K3Na3NiO4 (P63mc)

The starting structure is that of Na6MgO4 (P63mc), with Mg replaced by Ni, and the Na on one of its sites replaced by K.

VASP relaxed the atoms and the lattice in PBE+U, with PBE PAW potentials (O, Na_pv, K_sv, Ni_pv), a 520 eV cutoff, Gaussian smearing of 0.05 eV, U = 6.2 eV on Ni d and 3×3×4 k-points along the computed cell's own vectors. r2SCAN was run once at that geometry, with no U, from the same starting spins. The spins are collinear and spin–orbit coupling is left out, so no moment has an orbital part. An atom's moment is the part within a sphere round it, so the atoms' moments needn't add up to the cell's. In a test, such moments on V to Ni lay typically 0.2 to 0.4 μB from measured ordered moments. In a test, a search of spin orders like the one below ended with antiparallel spins for three in four known antiferromagnets, and with parallel ones for seven in eight ferromagnets.

Computing times, on virtual CPUs of a shared server
Method | k-points | Work | Runs | Total CPU time
PBE+U (VASP) | 3×3×4 | 1 cell of 22 atoms, relaxed | 3 | 48 min
r2SCAN (VASP) | 3×3×4 | 1 cell of 22 atoms, fixed geometry | 1 | 42 min
A total includes any relaxation, mostly from another method's geometry, and further runs for band edges, spin states, other properties or references, whose cells and meshes can differ.

The PBE+U formation energy is against the pure elements, each relaxed by the same method but with no U on Ni. It includes the fitted corrections of Wang et al. (2021) that the Materials Project uses: −0.687 eV for each O and −2.541 eV for each Ni. In a test on known compounds, such values lay typically 0.05 eV per atom from measured enthalpies, and over 0.18 in one case of ten. It doesn't show whether the crystal is stable against other compounds.

The crystal is hexagonal, P63mc (No. 186), with a = 8.405 Å, c = 6.043 Å. These and the sites are of the conventional cell, and the computed one has 22 atoms.

Element | Site | Position | Spin moment in PBE+U (μB) | Spin moment in r2SCAN (μB)
O | 6c | 0.4078, 0.2039, 0.4758 | 0.04 | 0.07
O | 2b | 1/3, 2/3, 0.4465 | 0.04 | 0.07
Na | 6c | 0.5485, 0.0971, 0.2275 | 0.00 | 0.00
K | 6c | 0.1474, 0.2947, 0.3910 | 0.00 | 0.00
Ni | 2b | 1/3, 2/3, 0.1115 | 1.76 | 1.60

Property | Method and value
Net spin moment of the 22-atom cell | PBE+U gives 4.00 μB, r2SCAN gives 4.00 μB
Formation energy | PBE+U gives −1.321 eV/atom
Volume | PBE+U gives 16.80 Å³ per atom

In PBE+U the state given has parallel spins, and a gap at the computed k-points. Its spins started with sizes of 3 μB on Ni. The crystal was first relaxed from a start with parallel spins, and one other pattern of signs was then tried at that geometry. The first state is the one given. The other had antiparallel spins that cancel, and lay within 1 meV per atom of Ni of it, above or below. So small a difference leaves the true order open. The relaxation kept the symmetry of the atoms and their starting spins. Any distortions of under 0.02 Å were then averaged out.